Relaxed structures: CuZr2Sb3

One point defect at a time was put into CuZr2Sb3: Zr vacancy; Sb vacancy (8-fold site). The perfect cell has 24 atoms. Its lattice was held, and the atoms relaxed.

A neutral Zr vacancy in CuZr2Sb3 (P-4m2), 24-atom cell, relaxed in r2SCAN (VASP):
23
Lattice="0 7.856 0 -7.856 0 0 3.928 3.928 8.6307" pbc="T T T"
Cu 0 3.896 0.15
Cu 0 7.887 0.15
Zr -5.873 3.926 2.264
Zr -1.983 3.926 2.264
Zr -5.873 7.858 2.264
Zr -1.983 7.858 2.264
Sb 0 1.964 3.008
Sb -3.928 1.964 3.246
Sb 0 5.892 3.24
Sb -3.928 5.892 3.403
Sb -1.914 3.894 5.366
Sb 1.914 3.894 5.366
Sb -1.914 7.89 5.366
Sb 1.914 7.89 5.366
Zr 0 5.892 6.336
Zr -3.928 5.892 6.395
Zr -3.928 9.82 6.355
Sb -1.924 5.892 8.599
Sb 1.924 5.892 8.599
Cu 0 7.942 8.609
Sb -1.989 9.82 8.624
Sb 1.989 9.82 8.624
Cu 0 11.698 8.609

A neutral Sb vacancy (8-fold site) in CuZr2Sb3 (P-4m2), 24-atom cell, relaxed in r2SCAN (VASP):
{"group": "I-4m2", "cell": {"a": 7.856, "c": 17.261}, "sites": [["Cu", "8g", 0.2481, 0.2481, 0.5], ["Sb", "2b", 0, 0, 0.5], ["Sb", "4f", 0, 0.5, 0.5003], ["Sb", "8i", 0, 0.2478, 0.8171], ["Sb", "8i", 0, 0.2504, 0.3088], ["Zr", "8i", 0, 0.2488, 0.6313], ["Zr", "8i", 0, 0.2542, 0.131]]}
